CuNiAsO4 (P21/c)

The starting structure is that of AgZnPO4 (P21/c), with Zn replaced by Ni, Ag replaced by Cu, and P replaced by As.

VASP relaxed the atoms and the lattice in PBE+U, with PBE PAW potentials (O, Ni_pv, Cu, As), a 520 eV cutoff, Gaussian smearing of 0.05 eV, U = 6.2 eV on Ni d and 5×2×3 k-points along the computed cell's own vectors. r2SCAN was run once at that geometry, with no U, from the same starting spins. The spins are collinear and spin–orbit coupling is left out, so no moment has an orbital part. An atom's moment is the part within a sphere round it, so the atoms' moments needn't add up to the cell's. In a test, such moments on V to Ni lay typically 0.2 to 0.4 μB from measured ordered moments. In a test, a search of spin orders like the one below ended with antiparallel spins for three in four known antiferromagnets, and with parallel ones for seven in eight ferromagnets.

Computing times, on virtual CPUs of a shared Intel Xeon server
Method | k-points | Work | Runs | Total CPU time
PBE+U (VASP) | 5×2×3 | 1 cell of 28 atoms, relaxed | 4 | 5.2 h
r2SCAN (VASP) | 5×2×3 | 1 cell of 28 atoms, fixed geometry | 1 | 1.8 h
A total includes any relaxation, mostly from another method's geometry, and further runs for band edges, spin states, other properties or references, whose cells and meshes can differ.

The PBE+U formation energy is against the pure elements, each relaxed by the same method but with no U on Ni. It includes the fitted corrections of Wang et al. (2021) that the Materials Project uses: −0.687 eV for each O and −2.541 eV for each Ni. In a test on known compounds, such values lay typically 0.05 eV per atom from measured enthalpies, and over 0.18 in one case of ten. It doesn't show whether the crystal is stable against other compounds.

Net spin moment of the 28-atom cell: PBE+U gives 8.00 μB, r2SCAN gives 8.00 μB
Formation energy: PBE+U gives −1.293 eV/atom
Volume: PBE+U gives 13.56 Å³ per atom

In PBE+U the state given has parallel spins, and a gap at the computed k-points. Its spins started with sizes of 3 μB on Ni and 1 μB on Cu. The crystal was first relaxed from a start with parallel spins, and two other patterns of signs were then tried at that geometry. The first state is the one given. The nearest other had antiparallel spins that cancel, and lay within 1 meV per atom of Ni of it, above or below. So small a difference leaves the true order open. The relaxation kept the symmetry of the atoms and their starting spins. Any distortions of under 0.02 Å were then averaged out.

The crystal is monoclinic, P21/c (No. 14), with a = 5.065 Å, b = 10.376 Å, c = 8.511 Å, β = 121.9°. These and the sites are of the conventional cell, and the computed one has 28 atoms.

Element | Site | Position | Spin moment in PBE+U (μB) | Spin moment in r2SCAN (μB)
O | 4e | 0.0496, 0.3658, 0.2318 | 0.02 | 0.04
O | 4e | 0.5057, 0.0656, 0.1975 | 0.03 | 0.05
O | 4e | 0.3294, 0.4042, 0.0273 | 0.06 | 0.10
O | 4e | 0.3114, 0.8058, 0.0841 | 0.02 | 0.04
Ni | 4e | 0.3289, 0.6169, 0.0271 | 1.80 | 1.67
Cu | 4e | 0.0942, 0.1199, 0.0292 | 0.01 | 0.04
As | 4e | 0.3936, 0.4023, 0.2504 | 0.01 | 0.01